Trigonal HgGaSe2 from first principles

This crystal was built from InGaSe2 (R-3m; itself made from InTe by substitution) by replacing In by Hg.

r2SCAN: meta-GGA DFT (VASP), gave the structure
PBEsol: plane-wave DFT (VASP), relaxed for itself
PET-OMAD-S: machine-learned potential, relaxed for itself
WC: plane-wave DFT with the Wu-Cohen GGA (GPAW), relaxed for itself

Computing times, on virtual CPUs of a shared Intel Xeon server
Method | k-points | One run
r2SCAN (VASP) | 12×12×12 | not given
r2SCAN (GPAW) | 12×12×12 | 6.8 min on 8 CPUs
PBEsol (VASP) | 12×12×12 | not given
WC (GPAW) | 12×12×12 | 3.6 min on 8 CPUs
MS2 (GPAW) | 12×12×12 | 12 min on 4 CPUs
PET-OMAD-S | n/a | under 1 s on 1 CPU
One run is the wall time to compute the 4-atom cell from scratch, at fixed geometry with those k-points, plus any analysis of its bands, orbitals and charges, which differs between methods.

A machine-learned potential finds that this structure, once disturbed, distorts and gains at least 73 meV per atom. The Fermi velocity is from interpolated bands, which at times puts it 10 to 20% too low. The density of states is a broadened average over interpolated bands, and can be 20% or more from the value at the Fermi level itself.

Trigonal, R-3m (No. 166, hexagonal axes), with a = 3.867 Å, c = 20.282 Å
Ga 3b (0, 0, 1/2)
Se 6c (0, 0, 0.2384)
Hg 3a (0, 0, 0)

Property | Method and value
Formation energy (eV/atom) | r2SCAN gives −0.325, PBEsol gives −0.311, PET-OMAD-S gives −0.290
Volume per atom (Å³) | r2SCAN gives 21.89, PBEsol gives 21.27, PET-OMAD-S gives 21.24, WC gives 21.38
Bulk modulus (GPa) | PET-OMAD-S gives 66
Density of states at E_F (states/eV per atom) | r2SCAN gives 0.19, PBEsol gives 0.19, WC gives 0.19
Highest phonon at Γ (cm⁻¹) | PET-OMAD-S gives 177
Mean Fermi velocity (10⁵ m/s) | r2SCAN gives 11.2, PBEsol gives 11.6, WC gives 11.7

It has no band gap in r2SCAN, and the states at the Fermi level are mainly Se p and Hg s.

At 0 K, local-orbital vdW-DF-C09 in the program SIESTA finds no imaginary vibration at the zone centre, though PET-OMAD-S finds a vibration that is very soft or unstable.